Relaxed structures: Cu2Ag6In

In Cu2Ag6In, every Cu atom was replaced by Ni or Au. Each began in the structure of Cu2Ag6In, and the atoms and the lattice relaxed within its symmetry.

Cu2Ag6In (Immm), relaxed in PBEsol:
{"group": "Immm", "cell": {"a": 4.019, "b": 8.464, "c": 8.48}, "sites": [["Ag", "4i", 0, 0, 0.3411], ["Ag", "8l", 0, 0.3285, 0.3323], ["Cu", "4g", 0, 0.3428, 0], ["In", "2a", 0, 0, 0]]}

Cu2Ag6In (Immm), relaxed in r2SCAN+rVV10:
{"group": "Immm", "cell": {"a": 4.024, "b": 8.501, "c": 8.532}, "sites": [["Ag", "4i", 0, 0, 0.3415], ["Ag", "8l", 0, 0.3283, 0.3324], ["Cu", "4g", 0, 0.3429, 0], ["In", "2a", 0, 0, 0]]}

Ni2Ag6In (Immm), relaxed in PBEsol:
{"group": "Immm", "cell": {"a": 3.986, "b": 8.355, "c": 8.45}, "sites": [["Ag", "4i", 0, 0, 0.3422], ["Ag", "8l", 0, 0.3281, 0.3322], ["In", "2a", 0, 0, 0], ["Ni", "4g", 0, 0.3423, 0]]}

Ni2Ag6In (Immm), relaxed in r2SCAN+rVV10:
{"group": "Immm", "cell": {"a": 4.009, "b": 8.366, "c": 8.479}, "sites": [["Ag", "4i", 0, 0, 0.3426], ["Ag", "8l", 0, 0.3281, 0.3321], ["In", "2a", 0, 0, 0], ["Ni", "4g", 0, 0.342, 0]]}

Ni2Ag6In (Immm), relaxed in HSE06:
{"group": "Immm", "cell": {"a": 4.062, "b": 8.45, "c": 8.581}, "sites": [["Ag", "4i", 0, 0, 0.3434], ["Ag", "8l", 0, 0.3284, 0.3317], ["In", "2a", 0, 0, 0], ["Ni", "4g", 0, 0.3363, 0]]}

Ag6Au2In (Immm), relaxed in PBEsol:
{"group": "Immm", "cell": {"a": 4.166, "b": 8.584, "c": 8.641}, "sites": [["Ag", "4i", 0, 0, 0.335], ["Ag", "8l", 0, 0.3323, 0.3315], ["Au", "4g", 0, 0.3338, 0], ["In", "2a", 0, 0, 0]]}

Ag6Au2In (Immm), relaxed in r2SCAN+rVV10:
{"group": "Immm", "cell": {"a": 4.193, "b": 8.607, "c": 8.688}, "sites": [["Ag", "4i", 0, 0, 0.335], ["Ag", "8l", 0, 0.3326, 0.3314], ["Au", "4g", 0, 0.3334, 0], ["In", "2a", 0, 0, 0]]}

Ag6Au2In (Immm), relaxed in HSE06:
{"group": "Immm", "cell": {"a": 4.24, "b": 8.703, "c": 8.8}, "sites": [["Ag", "4i", 0, 0, 0.3357], ["Ag", "8l", 0, 0.3324, 0.3316], ["Au", "4g", 0, 0.3335, 0], ["In", "2a", 0, 0, 0]]}

Ag6Au2In (Immm), held on the lattice of Cu2Ag6In, relaxed in r2SCAN:
{"group": "Immm", "cell": {"a": 4.046, "b": 8.555, "c": 8.59}, "sites": [["Ag", "4i", 0, 0, 0.3342], ["Ag", "8l", 0, 0.3329, 0.3316], ["Au", "4g", 0, 0.3334, 0], ["In", "2a", 0, 0, 0]]}

Ag6Au2In (Immm), held on the lattice of Cu2Ag6In, relaxed in PBEsol:
{"group": "Immm", "cell": {"a": 4.019, "b": 8.464, "c": 8.48}, "sites": [["Ag", "4i", 0, 0, 0.3341], ["Ag", "8l", 0, 0.3327, 0.3318], ["Au", "4g", 0, 0.3336, 0], ["In", "2a", 0, 0, 0]]}

Ag6Au2In (Immm), held on the lattice of Cu2Ag6In, relaxed in r2SCAN+rVV10:
{"group": "Immm", "cell": {"a": 4.024, "b": 8.501, "c": 8.532}, "sites": [["Ag", "4i", 0, 0, 0.334], ["Ag", "8l", 0, 0.3329, 0.3317], ["Au", "4g", 0, 0.3333, 0], ["In", "2a", 0, 0, 0]]}

Ag6Au2In (Immm), held on the lattice of Cu2Ag6In, relaxed in HSE06:
{"group": "Immm", "cell": {"a": 4.082, "b": 8.642, "c": 8.658}, "sites": [["Ag", "4i", 0, 0, 0.3348], ["Ag", "8l", 0, 0.3327, 0.3318], ["Au", "4g", 0, 0.3336, 0], ["In", "2a", 0, 0, 0]]}
